Relaxed structures: Nb2PtNi

In Nb2PtNi, every Ni atom was replaced by Pd or Au. Each began in the structure of Nb2PtNi, and the atoms and the lattice relaxed within its symmetry.

Nb2PtNi (P4/mmm), relaxed in LDA (VASP):
{"group": "P4/mmm", "cell": {"a": 3.861, "c": 3.962}, "sites": [["Nb", "2e", 0, 0.5, 0.5], ["Ni", "1a", 0, 0, 0], ["Pt", "1c", 0.5, 0.5, 0]]}

Nb2PtNi (P4/mmm), relaxed in r2SCAN-L (VASP):
{"group": "P4/mmm", "cell": {"a": 3.912, "c": 4.019}, "sites": [["Nb", "2e", 0, 0.5, 0.5], ["Ni", "1a", 0, 0, 0], ["Pt", "1c", 0.5, 0.5, 0]]}

Nb2PtNi (P4/mmm), relaxed in rSCAN (GPAW):
{"group": "P4/mmm", "cell": {"a": 3.887, "c": 4.003}, "sites": [["Nb", "2e", 0, 0.5, 0.5], ["Ni", "1a", 0, 0, 0], ["Pt", "1c", 0.5, 0.5, 0]]}

Nb2PtNi (P4/mmm), relaxed in HSEsol+SOC (our DFT code):
{"group": "P4/mmm", "cell": {"a": 3.828, "c": 4.0}, "sites": [["Nb", "2e", 0, 0.5, 0.5], ["Ni", "1a", 0, 0, 0], ["Pt", "1c", 0.5, 0.5, 0]]}

Nb2PtNi (P4/mmm), relaxed in optB88-vdW (SIESTA):
{"group": "P4/mmm", "cell": {"a": 3.924, "c": 4.017}, "sites": [["Nb", "2e", 0, 0.5, 0.5], ["Ni", "1a", 0, 0, 0], ["Pt", "1c", 0.5, 0.5, 0]]}

Nb2PtPd (P4/mmm), relaxed in PBEsol (our DFT code):
{"group": "P4/mmm", "cell": {"a": 3.942, "c": 4.065}, "sites": [["Nb", "2e", 0, 0.5, 0.5], ["Pd", "1a", 0, 0, 0], ["Pt", "1c", 0.5, 0.5, 0]]}

Nb2PtPd (P4/mmm), relaxed in LDA (VASP):
{"group": "P4/mmm", "cell": {"a": 3.929, "c": 4.057}, "sites": [["Nb", "2e", 0, 0.5, 0.5], ["Pd", "1a", 0, 0, 0], ["Pt", "1c", 0.5, 0.5, 0]]}

Nb2PtPd (P4/mmm), relaxed in r2SCAN-L (VASP):
{"group": "P4/mmm", "cell": {"a": 3.988, "c": 4.115}, "sites": [["Nb", "2e", 0, 0.5, 0.5], ["Pd", "1a", 0, 0, 0], ["Pt", "1c", 0.5, 0.5, 0]]}

Nb2PtPd (P4/mmm), relaxed in rSCAN (GPAW):
{"group": "P4/mmm", "cell": {"a": 3.965, "c": 4.096}, "sites": [["Nb", "2e", 0, 0.5, 0.5], ["Pd", "1a", 0, 0, 0], ["Pt", "1c", 0.5, 0.5, 0]]}

Nb2PtPd (P4/mmm), relaxed in HSE06 (our DFT code):
{"group": "P4/mmm", "cell": {"a": 3.941, "c": 4.102}, "sites": [["Nb", "2e", 0, 0.5, 0.5], ["Pd", "1a", 0, 0, 0], ["Pt", "1c", 0.5, 0.5, 0]]}

Nb2PtPd (P4/mmm), relaxed in HSEsol+SOC (our DFT code):
{"group": "P4/mmm", "cell": {"a": 3.908, "c": 4.078}, "sites": [["Nb", "2e", 0, 0.5, 0.5], ["Pd", "1a", 0, 0, 0], ["Pt", "1c", 0.5, 0.5, 0]]}

Nb2PtPd (P4/mmm), relaxed in optB88-vdW (SIESTA):
{"group": "P4/mmm", "cell": {"a": 3.997, "c": 4.109}, "sites": [["Nb", "2e", 0, 0.5, 0.5], ["Pd", "1a", 0, 0, 0], ["Pt", "1c", 0.5, 0.5, 0]]}

Nb2PtAu (P4/mmm), relaxed in PBEsol (our DFT code):
{"group": "P4/mmm", "cell": {"a": 3.965, "c": 4.158}, "sites": [["Au", "1a", 0, 0, 0], ["Nb", "2e", 0, 0.5, 0.5], ["Pt", "1c", 0.5, 0.5, 0]]}

Nb2PtAu (P4/mmm), relaxed in LDA (VASP):
{"group": "P4/mmm", "cell": {"a": 3.951, "c": 4.155}, "sites": [["Au", "1a", 0, 0, 0], ["Nb", "2e", 0, 0.5, 0.5], ["Pt", "1c", 0.5, 0.5, 0]]}

Nb2PtAu (P4/mmm), relaxed in r2SCAN-L (VASP):
{"group": "P4/mmm", "cell": {"a": 4.022, "c": 4.195}, "sites": [["Au", "1a", 0, 0, 0], ["Nb", "2e", 0, 0.5, 0.5], ["Pt", "1c", 0.5, 0.5, 0]]}

Nb2PtAu (P4/mmm), relaxed in rSCAN (GPAW):
{"group": "P4/mmm", "cell": {"a": 4.002, "c": 4.18}, "sites": [["Au", "1a", 0, 0, 0], ["Nb", "2e", 0, 0.5, 0.5], ["Pt", "1c", 0.5, 0.5, 0]]}

Nb2PtAu (P4/mmm), relaxed in HSE06 (our DFT code):
{"group": "P4/mmm", "cell": {"a": 3.981, "c": 4.177}, "sites": [["Au", "1a", 0, 0, 0], ["Nb", "2e", 0, 0.5, 0.5], ["Pt", "1c", 0.5, 0.5, 0]]}

Nb2PtAu (P4/mmm), relaxed in HSEsol+SOC (our DFT code):
{"group": "P4/mmm", "cell": {"a": 3.947, "c": 4.146}, "sites": [["Au", "1a", 0, 0, 0], ["Nb", "2e", 0, 0.5, 0.5], ["Pt", "1c", 0.5, 0.5, 0]]}

Nb2PtAu (P4/mmm), relaxed in optB88-vdW (SIESTA):
{"group": "P4/mmm", "cell": {"a": 4.038, "c": 4.182}, "sites": [["Au", "1a", 0, 0, 0], ["Nb", "2e", 0, 0.5, 0.5], ["Pt", "1c", 0.5, 0.5, 0]]}

Nb2PtAu (P4/mmm), held on the lattice of Nb2PtNi, relaxed in r2SCAN (our DFT code):
{"group": "P4/mmm", "cell": {"a": 3.892, "c": 4.006}, "sites": [["Au", "1a", 0, 0, 0], ["Nb", "2e", 0, 0.5, 0.5], ["Pt", "1c", 0.5, 0.5, 0]]}

Nb2PtAu (P4/mmm), held on the lattice of Nb2PtNi, relaxed in PBEsol (our DFT code):
{"group": "P4/mmm", "cell": {"a": 3.87, "c": 3.974}, "sites": [["Au", "1a", 0, 0, 0], ["Nb", "2e", 0, 0.5, 0.5], ["Pt", "1c", 0.5, 0.5, 0]]}

Nb2PtAu (P4/mmm), held on the lattice of Nb2PtNi, relaxed in LDA (VASP):
{"group": "P4/mmm", "cell": {"a": 3.861, "c": 3.962}, "sites": [["Au", "1a", 0, 0, 0], ["Nb", "2e", 0, 0.5, 0.5], ["Pt", "1c", 0.5, 0.5, 0]]}

Nb2PtAu (P4/mmm), held on the lattice of Nb2PtNi, relaxed in r2SCAN-L (VASP):
{"group": "P4/mmm", "cell": {"a": 3.912, "c": 4.019}, "sites": [["Au", "1a", 0, 0, 0], ["Nb", "2e", 0, 0.5, 0.5], ["Pt", "1c", 0.5, 0.5, 0]]}

Nb2PtAu (P4/mmm), held on the lattice of Nb2PtNi, relaxed in rSCAN (GPAW):
{"group": "P4/mmm", "cell": {"a": 3.887, "c": 4.003}, "sites": [["Au", "1a", 0, 0, 0], ["Nb", "2e", 0, 0.5, 0.5], ["Pt", "1c", 0.5, 0.5, 0]]}

Nb2PtAu (P4/mmm), held on the lattice of Nb2PtNi, relaxed in HSE06 (our DFT code):
{"group": "P4/mmm", "cell": {"a": 3.859, "c": 4.028}, "sites": [["Au", "1a", 0, 0, 0], ["Nb", "2e", 0, 0.5, 0.5], ["Pt", "1c", 0.5, 0.5, 0]]}

Nb2PtAu (P4/mmm), held on the lattice of Nb2PtNi, relaxed in HSEsol+SOC (our DFT code):
{"group": "P4/mmm", "cell": {"a": 3.828, "c": 4.0}, "sites": [["Au", "1a", 0, 0, 0], ["Nb", "2e", 0, 0.5, 0.5], ["Pt", "1c", 0.5, 0.5, 0]]}

Nb2PtAu (P4/mmm), held on the lattice of Nb2PtNi, relaxed in optB88-vdW (SIESTA):
{"group": "P4/mmm", "cell": {"a": 3.924, "c": 4.017}, "sites": [["Au", "1a", 0, 0, 0], ["Nb", "2e", 0, 0.5, 0.5], ["Pt", "1c", 0.5, 0.5, 0]]}
